Computed properties of RhSnS (P21/c)

The starting structure is a calculated one from the Alexandria database (agm005619875).

How was it computed?
Structure relaxed by r2SCAN in the program VASP. Also run on that structure: the hybrid HSE06 (VASP). Relaxed separately: PBEsol (VASP) and the machine-learned potential MACE-MPA-0.

Computing times, on virtual CPUs of a shared AMD EPYC server
Method | k-points | One run
r2SCAN (VASP) | 6×5×6 | not given
r2SCAN (GPAW) | 6×5×6 | 16 min on 8 CPUs
PBEsol (VASP) | 6×5×6 | not given
HSE06 (VASP) | 3×3×3 | not given
MACE-MPA-0 | n/a | under 1 s on 1 CPU
One run is the wall time to compute the 12-atom cell from scratch, at fixed geometry with those k-points, plus any analysis of its bands, orbitals and charges, which differs between methods.

The formation energy's elemental references include the S8 molecule.

What does the calculation predict?
Method | Band gap (eV) | Formation energy (eV/atom) | Volume per atom (Å³) | Bulk modulus (GPa)
r2SCAN | 0.26 | −0.610 | 18.76 | n/a
HSE06 | 0.57 | n/a | n/a | n/a
PBEsol | 0.25 | −0.625 | 18.31 | n/a
MACE-MPA-0 | n/a | −0.528 | 19.12 | 119

What is known of its stability?
At 0 K, MACE-MPA-0 finds no imaginary vibration at the zone centre.

Where are the atoms?
The crystal is monoclinic, P21/c (No. 14), with a = 6.236 Å, b = 6.209 Å, c = 6.264 Å, β = 111.9°. Its sites are S 4e (0.150, 0.631, 0.319); Rh 4e (0.202, 0.987, 0.194); Sn 4e (0.352, 0.368, 0.127).